Relaxed structures: Hf2Zr2CN2

Biaxial strain was applied to Hf2Zr2CN2 in the (0001) plane. Positive strain is tensile. Indices refer to the conventional cell of the ordered crystal (R3m). The atoms and the rest of the lattice relaxed, so that the only stress is the imposed one.

Hf2Zr2CN2 (R3m), relaxed in PBE (CP2K):
{"group": "R3m", "cell": {"a": 3.241, "c": 32.013}, "sites": [["C", "3a", 0, 0, 0.0012], ["Hf", "3a", 0, 0, 0.6255], ["Hf", "3a", 0, 0, 0.7938], ["N", "3a", 0, 0, 0.4994], ["N", "3a", 0, 0, 0.9149], ["Zr", "3a", 0, 0, 0.2069], ["Zr", "3a", 0, 0, 0.3732]]}

Hf2Zr2CN2 (R3m), -0.75% biaxial strain in the (0001) plane, relaxed in PBEsol (VASP):
{"group": "R3m", "cell": {"a": 3.191, "c": 31.892}, "sites": [["C", "3a", 0, 0, 0.0013], ["Hf", "3a", 0, 0, 0.6253], ["Hf", "3a", 0, 0, 0.7934], ["N", "3a", 0, 0, 0.4994], ["N", "3a", 0, 0, 0.915], ["Zr", "3a", 0, 0, 0.2069], ["Zr", "3a", 0, 0, 0.3737]]}

Hf2Zr2CN2 (R3m), -0.75% biaxial strain in the (0001) plane, relaxed in PBE (CP2K):
{"group": "R3m", "cell": {"a": 3.217, "c": 32.158}, "sites": [["C", "3a", 0, 0, 0.9989], ["Hf", "3a", 0, 0, 0.2065], ["Hf", "3a", 0, 0, 0.3744], ["N", "3a", 0, 0, 0.085], ["N", "3a", 0, 0, 0.5006], ["Zr", "3a", 0, 0, 0.6266], ["Zr", "3a", 0, 0, 0.7931]]}

Hf2Zr2CN2 (R3m), +0.75% biaxial strain in the (0001) plane, relaxed in PBEsol (VASP):
{"group": "R3m", "cell": {"a": 3.239, "c": 31.589}, "sites": [["C", "3a", 0, 0, 0.0015], ["Hf", "3a", 0, 0, 0.625], ["Hf", "3a", 0, 0, 0.7939], ["N", "3a", 0, 0, 0.4994], ["N", "3a", 0, 0, 0.9149], ["Zr", "3a", 0, 0, 0.2069], ["Zr", "3a", 0, 0, 0.3734]]}

Hf2Zr2CN2 (R3m), +0.75% biaxial strain in the (0001) plane, relaxed in PBE (CP2K):
{"group": "R3m", "cell": {"a": 3.266, "c": 31.869}, "sites": [["C", "3a", 0, 0, 0.0013], ["Hf", "3a", 0, 0, 0.6254], ["Hf", "3a", 0, 0, 0.7941], ["N", "3a", 0, 0, 0.4994], ["N", "3a", 0, 0, 0.9149], ["Zr", "3a", 0, 0, 0.2069], ["Zr", "3a", 0, 0, 0.373]]}

Hf2Zr2CN2 (R3m), +1.5% biaxial strain in the (0001) plane, relaxed in PBEsol (VASP):
{"group": "R3m", "cell": {"a": 3.263, "c": 31.446}, "sites": [["C", "3a", 0, 0, 0.9984], ["Hf", "3a", 0, 0, 0.2058], ["Hf", "3a", 0, 0, 0.3751], ["N", "3a", 0, 0, 0.0852], ["N", "3a", 0, 0, 0.5006], ["Zr", "3a", 0, 0, 0.6268], ["Zr", "3a", 0, 0, 0.7931]]}

Hf2Zr2CN2 (R3m), +1.5% biaxial strain in the (0001) plane, relaxed in PBE (CP2K):
{"group": "R3m", "cell": {"a": 3.29, "c": 31.738}, "sites": [["C", "3a", 0, 0, 0.0015], ["Hf", "3a", 0, 0, 0.6253], ["Hf", "3a", 0, 0, 0.7943], ["N", "3a", 0, 0, 0.4994], ["N", "3a", 0, 0, 0.9148], ["Zr", "3a", 0, 0, 0.2068], ["Zr", "3a", 0, 0, 0.3729]]}

Hf2Zr2CN2 (R3m), +1.5% biaxial strain in the (0001) plane, other dimensions held, relaxed in PBEsol (VASP):
{"group": "R3m", "cell": {"a": 3.263, "c": 31.739}, "sites": [["C", "3a", 0, 0, 0.9987], ["Hf", "3a", 0, 0, 0.2055], ["Hf", "3a", 0, 0, 0.3751], ["N", "3a", 0, 0, 0.0851], ["N", "3a", 0, 0, 0.5004], ["Zr", "3a", 0, 0, 0.6272], ["Zr", "3a", 0, 0, 0.793]]}

Hf2Zr2CN2 (R3m), +1.5% biaxial strain in the (0001) plane, other dimensions held, relaxed in PBE (CP2K):
{"group": "R3m", "cell": {"a": 3.29, "c": 32.015}, "sites": [["C", "3a", 0, 0, 0.0013], ["Hf", "3a", 0, 0, 0.6253], ["Hf", "3a", 0, 0, 0.7946], ["N", "3a", 0, 0, 0.4996], ["N", "3a", 0, 0, 0.9148], ["Zr", "3a", 0, 0, 0.2069], ["Zr", "3a", 0, 0, 0.3725]]}
